Relaxed structures: Mg3CdSSeTe2

Hydrostatic pressure was applied to Mg3CdSSeTe2. The atoms and the lattice relaxed at each pressure.

Mg3CdSSeTe2 (Cm), relaxed in LDA (CP2K):
{"group": "Cm", "cell": {"a": 8.667, "b": 8.68, "c": 7.465, "beta": 125.43}, "sites": [["Cd", "2a", 0.3719, 0, 0.2295], ["Mg", "2a", 0.3519, 0.5, 0.219], ["Mg", "4b", 0.389, 0.2415, 0.7783], ["S", "2a", 0.0012, 0.5, 0.9957], ["Se", "2a", 0.495, 0.5, 0.9949], ["Te", "4b", 0.001, 0.2454, 0.5021]]}

Mg3CdSSeTe2 (Cm), at 1 GPa, relaxed in r2SCAN (our DFT code):
{"group": "Cm", "cell": {"a": 8.692, "b": 8.682, "c": 7.473, "beta": 125.54}, "sites": [["Cd", "2a", 0.1406, 0, 0.7674], ["Mg", "2a", 0.1349, 0.5, 0.7854], ["Mg", "4b", 0.1105, 0.2585, 0.2207], ["S", "2a", 0.0077, 0.5, 0.006], ["Se", "2a", 0.4995, 0.5, 0.0069], ["Te", "4b", 0.4981, 0.2426, 0.4965]]}

Mg3CdSSeTe2 (Cm), at 1 GPa, relaxed in PBEsol (our DFT code):
{"group": "Cm", "cell": {"a": 8.638, "b": 8.654, "c": 7.427, "beta": 125.51}, "sites": [["Cd", "2a", 0.3736, 0, 0.2335], ["Mg", "2a", 0.3489, 0.5, 0.2136], ["Mg", "4b", 0.39, 0.2412, 0.7799], ["S", "2a", 0.0003, 0.5, 0.9952], ["Se", "2a", 0.4948, 0.5, 0.9935], ["Te", "4b", 0.0012, 0.2431, 0.5023]]}

Mg3CdSSeTe2 (Cm), at 1 GPa, relaxed in LDA (CP2K):
{"group": "Cm", "cell": {"a": 8.613, "b": 8.623, "c": 7.41, "beta": 125.5}, "sites": [["Cd", "2a", 0.3725, 0, 0.2298], ["Mg", "2a", 0.3516, 0.5, 0.218], ["Mg", "4b", 0.3889, 0.2418, 0.7784], ["S", "2a", 0.0013, 0.5, 0.9954], ["Se", "2a", 0.4951, 0.5, 0.995], ["Te", "4b", 0.0009, 0.2449, 0.5025]]}

Mg3CdSSeTe2 (Cm), at 2 GPa, relaxed in r2SCAN (our DFT code):
{"group": "Cm", "cell": {"a": 8.639, "b": 8.635, "c": 7.418, "beta": 125.59}, "sites": [["Cd", "2a", 0.3593, 0.5, 0.2325], ["Mg", "2a", 0.3646, 0, 0.214], ["Mg", "4b", 0.3898, 0.2415, 0.7798], ["S", "2a", 0.4922, 0, 0.9938], ["Se", "2a", 0.0003, 0, 0.9928], ["Te", "4b", 0.002, 0.2578, 0.5037]]}

Mg3CdSSeTe2 (Cm), at 2 GPa, relaxed in PBEsol (our DFT code):
{"group": "Cm", "cell": {"a": 8.585, "b": 8.609, "c": 7.37, "beta": 125.57}, "sites": [["Cd", "2a", 0.3738, 0, 0.2338], ["Mg", "2a", 0.3486, 0.5, 0.2127], ["Mg", "4b", 0.3902, 0.2412, 0.7804], ["S", "2a", 0.0001, 0.5, 0.995], ["Se", "2a", 0.4946, 0.5, 0.993], ["Te", "4b", 0.0012, 0.2426, 0.5024]]}

Mg3CdSSeTe2 (Cm), at 2 GPa, relaxed in LDA (CP2K):
{"group": "Cm", "cell": {"a": 8.563, "b": 8.577, "c": 7.355, "beta": 125.53}, "sites": [["Cd", "2a", 0.3722, 0, 0.2297], ["Mg", "2a", 0.3509, 0.5, 0.2174], ["Mg", "4b", 0.3893, 0.2418, 0.7788], ["S", "2a", 0.001, 0.5, 0.995], ["Se", "2a", 0.4948, 0.5, 0.9947], ["Te", "4b", 0.0013, 0.2445, 0.5027]]}

Mg3CdSSeTe2 (Cm), at 3 GPa, relaxed in r2SCAN (our DFT code):
{"group": "Cm", "cell": {"a": 8.592, "b": 8.594, "c": 7.366, "beta": 125.65}, "sites": [["Cd", "2a", 0.3592, 0.5, 0.2326], ["Mg", "2a", 0.3642, 0, 0.2134], ["Mg", "4b", 0.39, 0.2415, 0.7802], ["S", "2a", 0.4922, 0, 0.9936], ["Se", "2a", 0.0001, 0, 0.9924], ["Te", "4b", 0.0021, 0.2581, 0.5038]]}

Mg3CdSSeTe2 (Cm), at 3 GPa, relaxed in PBEsol (our DFT code):
{"group": "Cm", "cell": {"a": 8.539, "b": 8.571, "c": 7.314, "beta": 125.66}, "sites": [["Cd", "2a", 0.3741, 0, 0.2343], ["Mg", "2a", 0.3483, 0.5, 0.2116], ["Mg", "4b", 0.3904, 0.2412, 0.781], ["S", "2a", 0.4999, 0, 0.9947], ["Se", "2a", 0.4945, 0.5, 0.9924], ["Te", "4b", 0.0012, 0.2421, 0.5025]]}

Mg3CdSSeTe2 (Cm), at 3 GPa, relaxed in LDA (CP2K):
{"group": "Cm", "cell": {"a": 8.514, "b": 8.539, "c": 7.301, "beta": 125.56}, "sites": [["Cd", "2a", 0.3714, 0, 0.2292], ["Mg", "2a", 0.3505, 0.5, 0.2177], ["Mg", "4b", 0.3899, 0.2419, 0.7794], ["S", "2a", 0.0008, 0.5, 0.9945], ["Se", "2a", 0.4939, 0.5, 0.9942], ["Te", "4b", 0.0017, 0.2443, 0.5028]]}

Mg3CdSSeTe2 (Cm), at 4 GPa, relaxed in r2SCAN (our DFT code):
{"group": "Cm", "cell": {"a": 8.549, "b": 8.558, "c": 7.315, "beta": 125.72}, "sites": [["Cd", "2a", 0.3592, 0.5, 0.2326], ["Mg", "2a", 0.3638, 0, 0.2128], ["Mg", "4b", 0.3903, 0.2416, 0.7807], ["S", "2a", 0.4921, 0, 0.9934], ["Se", "2a", 0.4998, 0.5, 0.9921], ["Te", "4b", 0.0022, 0.2585, 0.5039]]}

Mg3CdSSeTe2 (Cm), at 4 GPa, relaxed in PBEsol (our DFT code):
{"group": "Cm", "cell": {"a": 8.501, "b": 8.544, "c": 7.256, "beta": 125.82}, "sites": [["Cd", "2a", 0.3746, 0, 0.2349], ["Mg", "2a", 0.348, 0.5, 0.2104], ["Mg", "4b", 0.3906, 0.2412, 0.7817], ["S", "2a", 0.4997, 0, 0.9945], ["Se", "2a", 0.4945, 0.5, 0.9918], ["Te", "4b", 0.001, 0.2415, 0.5026]]}

Mg3CdSSeTe2 (Cm), at 4 GPa, relaxed in LDA (CP2K):
{"group": "Cm", "cell": {"a": 8.472, "b": 8.507, "c": 7.249, "beta": 125.62}, "sites": [["Cd", "2a", 0.3706, 0, 0.229], ["Mg", "2a", 0.3498, 0.5, 0.2174], ["Mg", "4b", 0.3908, 0.2419, 0.78], ["S", "2a", 0.0003, 0.5, 0.9942], ["Se", "2a", 0.493, 0.5, 0.9937], ["Te", "4b", 0.0023, 0.244, 0.5029]]}
